Crystal record: V4C (I41/amd)

The starting structure is a calculated one from the Alexandria database (agm003298269).

How was it computed?
Structure relaxed by r2SCAN in our DFT code. Relaxed separately: the hybrid HSE06 (our DFT code), PBEsol (our DFT code) and the hybrid HSE03+SOC (our DFT code).

Computing times, on virtual CPUs of a shared AMD EPYC server
Method | k-points | One run
r2SCAN (our DFT code) | 7×7×7 | 49 s on 1 CPU
r2SCAN (VASP) | 7×7×7 | not given
PBEsol (our DFT code) | 7×7×7 | 23 s on 1 CPU
r2SCAN (our DFT code, second run) | 7×7×7 | 29 s on 1 CPU
HSE06 (our DFT code) | 7×7×7 | 57 s on 6 CPUs
HSE03+SOC (our DFT code) | 7×7×7 | 3.8 min on 16 CPUs
One run is the wall time to compute the 10-atom cell from scratch, at fixed geometry with those k-points, plus any analysis of its bands, orbitals and charges, which differs between methods.

The formation energy's elemental references include diamond-cubic C. HSE06 tends to make a metal's bands too wide and its moments too large, so a GGA is often nearer to measurement. HSE03+SOC tends to make a metal's bands too wide and its moments too large, so a GGA is often nearer to measurement. HSE03 is the screened hybrid HSE with about the range that was first printed for it, which is shorter than HSE06's. The density of states is a broadened average over interpolated bands, and can be 20% or more from the value at the Fermi level itself.

Where are the atoms?
The crystal is tetragonal (I41/amd). Its primitive cell in POSCAR format:
V4C
1.0
-3.2787 3.2787 2.7418
3.2787 -3.2787 2.7418
3.2787 3.2787 -2.7418
C V
2 8
Direct
0.75 0.25 0.5
0 0 0
0.1381 0.3369 0.8012
0.6119 0.9131 0.6988
0.0869 0.7857 0.6988
0.6631 0.4643 0.8012
0.5357 0.3369 0.1988
0.2143 0.9131 0.3012
0.0869 0.3881 0.3012
0.6631 0.8619 0.1988

What does the calculation predict?
Property | r2SCAN | HSE06 | PBEsol | HSE03+SOC
Formation energy (eV/atom) | −0.273 | −0.346 | −0.239 | n/a
Volume per atom (Å³) | 11.79 | 11.59 | 11.56 | 11.62
Density of states at E_F (states/eV per atom) | 0.60 | 0.31 | 0.68 | 0.38
Highest phonon at Γ (cm⁻¹) | n/a | n/a | 693 | n/a

It has no band gap in r2SCAN, and the states at the Fermi level are mainly V d. It has none in HSE06 or HSE03+SOC either.

What is known of its stability?
At 0 K, PBEsol finds almost no stiffness against one strain.